Relaxed structures: Ga3PO7

In Ga3PO7, a fraction x of the P atoms was replaced by Bi. Every composition used one cell of 22 atoms with 2 of these sites, and the atoms and the lattice relaxed.

Ga3BiO7 (R3m), relaxed in PBE (Quantum ESPRESSO):
{"group": "R3m", "cell": {"a": 8.541, "c": 6.709}, "sites": [["Bi", "3a", 0, 0, 0.8181], ["Ga", "9b", 0.0902, 0.5451, 0.9437], ["O", "3a", 0, 0, 0.1313], ["O", "9b", 0.1989, 0.3979, 0.5018], ["O", "9b", 0.2079, 0.4157, 0.0608]]}
